Relaxed structures: Ta3Nb3W4Mo4

The Nb and Ta atoms of Ta3Nb3W4Mo4 were arranged in different patterns on the sites that they share. All patterns used one cell of 14 atoms with 6 of these sites, and the atoms and the lattice relaxed.

Ta3Nb3W4Mo4 (Amm2), Amm2 order with 67% unlike pairs, relaxed in PBEsol:
{"group": "Amm2", "cell": {"a": 3.186, "b": 4.544, "c": 31.494}, "sites": [["Mo", "2a", 0, 0, 0.1407], ["Mo", "2a", 0, 0, 0.8592], ["Mo", "2b", 0.5, 0, 0.3596], ["Mo", "2b", 0.5, 0, 0.6412], ["Nb", "2a", 0, 0, 0.0001], ["Nb", "2a", 0, 0, 0.7126], ["Nb", "2b", 0.5, 0, 0.7878], ["Ta", "2a", 0, 0, 0.2881], ["Ta", "2b", 0.5, 0, 0.2121], ["Ta", "2b", 0.5, 0, 0.5002], ["W", "2a", 0, 0, 0.4277], ["W", "2a", 0, 0, 0.5727], ["W", "2b", 0.5, 0, 0.0723], ["W", "2b", 0.5, 0, 0.928]]}

Ta3Nb3W4Mo4 (Amm2), Amm2 order with 50% unlike pairs, relaxed in r2SCAN:
{"group": "Amm2", "cell": {"a": 3.201, "b": 4.59, "c": 31.643}, "sites": [["Mo", "2a", 0, 0, 0.1406], ["Mo", "2a", 0, 0, 0.8595], ["Mo", "2b", 0.5, 0, 0.3595], ["Mo", "2b", 0.5, 0, 0.6406], ["Nb", "2a", 0, 0, 0.0001], ["Nb", "2a", 0, 0, 0.7124], ["Nb", "2b", 0.5, 0, 0.2123], ["Ta", "2a", 0, 0, 0.2882], ["Ta", "2b", 0.5, 0, 0.5001], ["Ta", "2b", 0.5, 0, 0.7883], ["W", "2a", 0, 0, 0.4277], ["W", "2a", 0, 0, 0.5726], ["W", "2b", 0.5, 0, 0.0723], ["W", "2b", 0.5, 0, 0.928]]}

Ta3Nb3W4Mo4 (Amm2), Amm2 order with 50% unlike pairs, relaxed in PBEsol:
{"group": "Amm2", "cell": {"a": 3.186, "b": 4.547, "c": 31.482}, "sites": [["Mo", "2a", 0, 0, 0.1409], ["Mo", "2a", 0, 0, 0.8594], ["Mo", "2b", 0.5, 0, 0.3593], ["Mo", "2b", 0.5, 0, 0.6409], ["Nb", "2a", 0, 0, 0.0001], ["Nb", "2a", 0, 0, 0.7124], ["Nb", "2b", 0.5, 0, 0.2124], ["Ta", "2a", 0, 0, 0.288], ["Ta", "2b", 0.5, 0, 0.5001], ["Ta", "2b", 0.5, 0, 0.7881], ["W", "2a", 0, 0, 0.4276], ["W", "2a", 0, 0, 0.5726], ["W", "2b", 0.5, 0, 0.0723], ["W", "2b", 0.5, 0, 0.928]]}

Ta3Nb3W4Mo4 (Amm2), Amm2 order with 33% unlike pairs, relaxed in r2SCAN:
{"group": "Amm2", "cell": {"a": 3.203, "b": 4.589, "c": 31.636}, "sites": [["Mo", "2a", 0, 0, 0.1405], ["Mo", "2a", 0, 0, 0.8595], ["Mo", "2b", 0.5, 0, 0.3599], ["Mo", "2b", 0.5, 0, 0.6406], ["Nb", "2a", 0, 0, 0.7124], ["Nb", "2b", 0.5, 0, 0.2119], ["Nb", "2b", 0.5, 0, 0.7883], ["Ta", "2a", 0, 0, 0.0001], ["Ta", "2a", 0, 0, 0.2883], ["Ta", "2b", 0.5, 0, 0.5002], ["W", "2a", 0, 0, 0.428], ["W", "2a", 0, 0, 0.5723], ["W", "2b", 0.5, 0, 0.0723], ["W", "2b", 0.5, 0, 0.928]]}

Ta3Nb3W4Mo4 (Amm2), Amm2 order with 33% unlike pairs, relaxed in PBEsol:
{"group": "Amm2", "cell": {"a": 3.186, "b": 4.547, "c": 31.474}, "sites": [["Mo", "2a", 0, 0, 0.1408], ["Mo", "2a", 0, 0, 0.8592], ["Mo", "2b", 0.5, 0, 0.3596], ["Mo", "2b", 0.5, 0, 0.6409], ["Nb", "2a", 0, 0, 0.7126], ["Nb", "2b", 0.5, 0, 0.2121], ["Nb", "2b", 0.5, 0, 0.788], ["Ta", "2a", 0, 0, 0.0001], ["Ta", "2a", 0, 0, 0.288], ["Ta", "2b", 0.5, 0, 0.5002], ["W", "2a", 0, 0, 0.4279], ["W", "2a", 0, 0, 0.5724], ["W", "2b", 0.5, 0, 0.0724], ["W", "2b", 0.5, 0, 0.9279]]}
